Ta6MoW4Fe (Imm2)

Ta6MoW4Fe was built from Ta6Mo5Co (Immm) by replacing 80% of the Mo by W in an ordered pattern, then replacing Co by Ru, then replacing Ru by Fe.

How was it computed?
r2SCAN: meta-GGA DFT (our DFT code), gave the structure
HSE06: hybrid DFT (our DFT code), relaxed for itself
PBEsol: plane-wave DFT (our DFT code), relaxed for itself
SevenNet-l3i5: machine-learned potential, relaxed for itself

Computing times, on virtual CPUs of a shared AMD EPYC server
Method | k-points | One run
r2SCAN (our DFT code) | 7×7×7 | 3.4 min on 1 CPU
r2SCAN (VASP) | 7×7×7 | not given
PBEsol (our DFT code) | 7×7×7 | 2.6 min on 1 CPU
r2SCAN+rVV10 (our DFT code) | 7×7×7 | 1.7 min on 2 CPUs
HSE06 (our DFT code) | 7×7×7 | 90 s on 16 CPUs
SevenNet-l3i5 | n/a | under 1 s on 1 CPU
One run is the wall time to compute the 12-atom cell from scratch, at fixed geometry with those k-points, plus any analysis of its bands, orbitals and charges, which differs between methods.

The properties listed below are for a state with no moment on Fe. HSE06 tends to make a metal's bands too wide and its moments too large, so a GGA is often nearer to measurement. The density of states is a broadened average over interpolated bands, and can be 20% or more from the value at the Fermi level itself.

What does the calculation predict?
Formation energy (eV/atom): r2SCAN gives −0.071, HSE06 gives −0.021, PBEsol gives −0.114, SevenNet-l3i5 gives −0.148
Volume per atom (Å³): r2SCAN gives 16.35, HSE06 gives 16.32, PBEsol gives 16.07, SevenNet-l3i5 gives 16.73
Bulk modulus (GPa): SevenNet-l3i5 gives 244
Density of states within 0.4 eV of E_F (states/eV per atom): r2SCAN gives 0.59, HSE06 gives 0.52, PBEsol gives 0.60

It has no band gap in r2SCAN. It has none in HSE06 either.

What is known of its stability?
At 0 K, SevenNet-l3i5 finds no imaginary vibration in a supercell of 48 atoms.

Where are the atoms?
{"space_group": "Imm2 (No. 44)", "abc_angstrom": [4.524, 6.401, 13.551], "angles": [90, 90, 90], "sites": [["Fe", "2a", 0, 0, 0.5002], ["W", "2b", 0, 0.5, 0.4994], ["W", "2a", 0, 0, 0.8337], ["Mo", "2a", 0, 0, 0.1661], ["W", "2b", 0, 0.5, 0.1661], ["W", "2b", 0.5, 0, 0.3346], ["Ta", "4d", 0, 0.2538, 0.0003], ["Ta", "4d", 0, 0.2487, 0.6647], ["Ta", "4d", 0, 0.2475, 0.3349]]}